Relaxed structures: Sn2Si2CGe3

In Sn2Si2CGe3, one Ge atom in 12 (site 1 of 3) was replaced by As or Bi. All runs used one cell of 32 atoms, in which the atoms and the lattice relaxed.

Sn2Si2CGe3 (R3m), relaxed in PBEsol (GPAW):
{"group": "R3m", "cell": {"a": 3.917, "c": 38.879}, "sites": [["C", "3a", 0, 0, 0.9416], ["Ge", "3a", 0, 0, 0.1906], ["Ge", "3a", 0, 0, 0.4418], ["Ge", "3a", 0, 0, 0.6782], ["Si", "3a", 0, 0, 0.5032], ["Si", "3a", 0, 0, 0.9903], ["Sn", "3a", 0, 0, 0.2588], ["Sn", "3a", 0, 0, 0.7454]]}

As substituting for Ge (site 1 of 3) in Sn2Si2CGe3 (R3m), 1 in 12, relaxed in PBEsol (GPAW):
{"group": "R3m", "cell": {"a": 7.851, "c": 38.795}, "sites": [["As", "3a", 0, 0, 0.8093], ["C", "3a", 0, 0, 0.0584], ["C", "9b", 0.0011, 0.5006, 0.0586], ["Ge", "3a", 0, 0, 0.3219], ["Ge", "3a", 0, 0, 0.5585], ["Ge", "9b", 0, 0.5, 0.3221], ["Ge", "9b", 0.002, 0.501, 0.5587], ["Ge", "9b", 0.1679, 0.3358, 0.1423], ["Si", "3a", 0, 0, 0.0096], ["Si", "3a", 0, 0, 0.4972], ["Si", "9b", 0.1667, 0.3333, 0.343], ["Si", "9b", 0.1695, 0.3391, 0.8308], ["Sn", "3a", 0, 0, 0.254], ["Sn", "3a", 0, 0, 0.7387], ["Sn", "9b", 0.0002, 0.5001, 0.7406], ["Sn", "9b", 0.0011, 0.5006, 0.2547]]}

Bi substituting for Ge (site 1 of 3) in Sn2Si2CGe3 (R3m), 1 in 12, relaxed in PBEsol (GPAW):
{"group": "R3m", "cell": {"a": 7.911, "c": 39.061}, "sites": [["Bi", "3a", 0, 0, 0.1906], ["C", "3a", 0, 0, 0.9421], ["C", "9b", 0.1681, 0.3362, 0.2757], ["Ge", "3a", 0, 0, 0.4414], ["Ge", "3a", 0, 0, 0.6775], ["Ge", "9b", 0.0029, 0.5015, 0.1912], ["Ge", "9b", 0.0034, 0.5017, 0.4399], ["Ge", "9b", 0.1667, 0.3333, 0.0116], ["Si", "3a", 0, 0, 0.5026], ["Si", "3a", 0, 0, 0.9908], ["Si", "9b", 0.0278, 0.5139, 0.5006], ["Si", "9b", 0.1669, 0.3338, 0.3243], ["Sn", "3a", 0, 0, 0.2649], ["Sn", "3a", 0, 0, 0.7439], ["Sn", "9b", 0.0002, 0.5001, 0.2599], ["Sn", "9b", 0.1674, 0.3348, 0.079]]}
